Computed properties of K2InGaTe4 (C2)

K2InGaTe4 was built from CuGaTe2 (I-42d) by replacing Cu by K, then replacing 50% of the Ga by In in an ordered pattern, then rearranging the In and Ga atoms into a pattern of space group C2.

We optimised the atoms and lattice with plane-wave HSE06 in VASP, keeping the symmetry. For comparison we relaxed it with r2SCAN (VASP) and the machine-learned potential PET-MAD-S 1.6.

Computing times, on virtual CPUs of a shared AMD EPYC server
Method | k-points | One run
HSE06 (VASP) | 2×2×2 | 31 min on 16 CPUs
r2SCAN (VASP) | 3×3×3 | 5.2 min on 16 CPUs
MS-PBEl (VASP) | 3×3×3 | 7.4 min on 8 CPUs
PET-MAD-S 1.6 | n/a | under 1 s on 1 CPU
One run is the wall time to compute the 24-atom cell from scratch, at fixed geometry with those k-points, plus any analysis of its bands, orbitals and charges, which differs between methods. Semilocal runs correct the energies, forces and stresses of HSE06 (VASP) for a coarse k-mesh, and a single run's time leaves them out.

Spin-orbit coupling is left out of the properties listed below, though the crystal holds Te. The HSE06 k-mesh is coarse, which can put its gap about 0.1 eV off.

data_K2InGaTe4
_symmetry_space_group_name_H-M 'C2'
_symmetry_Int_Tables_number 5
_cell_length_a 10.383
_cell_length_b 30.82
_cell_length_c 7.806
_cell_angle_alpha 90
_cell_angle_beta 131.49
_cell_angle_gamma 90
loop_
_atom_site_label
_atom_site_fract_x
_atom_site_fract_y
_atom_site_fract_z
K1 0 0.3975 0.5
K2 0 0.0685 0.5
K3 0 0.73 0.5
K4 0 0.9814 0
K5 0 0.6486 0
K6 0 0.3143 0
In1 0 0.9229 0.5
In2 0 0.5873 0.5
Ga1 0 0.2508 0.5
In3 0 0.8333 0
Ga2 0 0.5051 0
Ga3 0 0.1728 0
Te1 0.3162 0.3819 0.0777
Te2 0.3214 0.0485 0.0711
Te3 0.3296 0.7151 0.0908
Te4 0.2509 0.2942 0.5737
Te5 0.2271 0.4689 0.4075
Te6 0.2293 0.1353 0.4035

Method | Band gap (eV) | Formation energy (eV/atom) | Volume per atom (Å³) | Bulk modulus (GPa)
HSE06 | 2.22 | −0.795 | 38.98 | n/a
r2SCAN | 1.86 | −0.829 | 38.55 | n/a
PET-MAD-S 1.6 | n/a | −0.853 | 38.39 | 18

In HSE06 the gap is direct in this ordered cell; the valence edge is mainly Te p; the conduction edge is mainly Te p and Te s.

At 0 K, PET-MAD-S 1.6 finds no imaginary vibration at the zone centre.